Relaxed structures: Mg3NiC4

Films of Mg3NiC4 with (010) faces were cut to different thicknesses. Each has the bulk's composition, and bare surfaces. Indices refer to the conventional cell of the ordered crystal (Immm). The in-plane lattice was held at the bulk's, and all atoms relaxed.

The (010) surface of Mg3NiC4 (Immm), 4.3 Å film, relaxed in PBEsol (VASP):
16
Lattice="11.7269 0 0 0 3.3159 0 0 0 16.526" pbc="T T F"
Mg 3.987 0 6.679
Mg 7.739 0 6.679
C 1.842 0 6.868
C 9.885 0 6.868
Mg 0 1.658 7.077
Ni 5.863 1.658 7.23
C 1.328 0 8.04
C 10.399 0 8.04
C 4.535 1.658 8.486
C 7.192 1.658 8.486
Ni 0 0 9.296
Mg 5.863 0 9.449
C 4.022 1.658 9.658
C 7.705 1.658 9.658
Mg 1.876 1.658 9.847
Mg 9.851 1.658 9.847

The (010) surface of Mg3NiC4 (Immm), 6.5 Å film, relaxed in PBEsol (VASP):
24
Lattice="11.7269 0 0 0 3.3159 0 0 0 18.6875" pbc="T T F"
C 1.612 0 6.606
C 10.115 0 6.606
Mg 0 1.658 6.619
Mg 3.822 0 7.027
Mg 7.904 0 7.027
Ni 5.863 1.658 7.45
C 1.353 0 7.87
C 10.374 0 7.87
C 4.35 1.658 8.652
C 7.377 1.658 8.652
Ni 0 0 9.344
Mg 5.863 0 9.344
Mg 2.156 1.658 9.344
Mg 9.571 1.658 9.344
C 4.35 1.658 10.036
C 7.377 1.658 10.036
C 1.353 0 10.817
C 10.374 0 10.817
Ni 5.863 1.658 11.238
Mg 3.822 0 11.66
Mg 7.904 0 11.66
C 1.612 0 12.081
C 10.115 0 12.081
Mg 0 1.658 12.069

The (010) surface of Mg3NiC4 (Immm), 8.6 Å film, relaxed in PBEsol (VASP):
32
Lattice="11.7269 0 0 0 3.3159 0 0 0 20.849" pbc="T T F"
Mg 3.935 0 6.484
Mg 7.792 0 6.484
C 1.789 0 6.628
C 9.938 0 6.628
Mg 0 1.658 6.837
Ni 5.863 1.658 7.007
C 1.362 0 7.838
C 10.365 0 7.838
C 4.501 1.658 8.217
C 7.226 1.658 8.217
Ni 0 0 9.084
Mg 5.863 0 9.167
C 4.07 1.658 9.447
C 7.657 1.658 9.447
Mg 1.92 1.658 9.556
Mg 9.807 1.658 9.556
Mg 3.943 0 11.293
Mg 7.784 0 11.293
C 1.794 0 11.402
C 9.933 0 11.402
Mg 0 1.658 11.682
Ni 5.863 1.658 11.765
C 1.363 0 12.632
C 10.364 0 12.632
C 4.502 1.658 13.011
C 7.225 1.658 13.011
Ni 0 0 13.842
Mg 5.863 0 14.012
C 4.074 1.658 14.221
C 7.653 1.658 14.221
Mg 1.929 1.658 14.365
Mg 9.798 1.658 14.365

The (010) surface of Mg3NiC4 (Immm), 10.8 Å film, relaxed in PBEsol (VASP):
40
Lattice="11.7269 0 0 0 3.3159 0 0 0 23.0105" pbc="T T F"
C 1.68 0 6.68
C 10.047 0 6.68
Mg 0 1.658 6.732
Mg 3.918 0 6.877
Mg 7.809 0 6.877
Ni 5.863 1.658 7.406
C 1.32 0 7.917
C 10.407 0 7.917
C 4.416 1.658 8.628
C 7.311 1.658 8.628
Ni 0 0 9.358
Mg 5.863 0 9.418
Mg 2.165 1.658 9.374
Mg 9.562 1.658 9.374
C 4.303 1.658 9.976
C 7.424 1.658 9.976
C 1.435 0 10.812
C 10.292 0 10.812
Mg 3.646 0 11.505
Mg 8.081 0 11.505
Mg 0 1.658 11.505
Ni 5.863 1.658 11.505
C 1.435 0 12.199
C 10.292 0 12.199
C 4.303 1.658 13.035
C 7.424 1.658 13.035
Mg 5.863 0 13.593
Mg 2.165 1.658 13.637
Mg 9.562 1.658 13.637
Ni 0 0 13.652
C 4.416 1.658 14.383
C 7.311 1.658 14.383
C 1.32 0 15.094
C 10.407 0 15.094
Ni 5.863 1.658 15.604
Mg 3.918 0 16.134
Mg 7.809 0 16.134
C 1.68 0 16.33
C 10.047 0 16.33
Mg 0 1.658 16.278
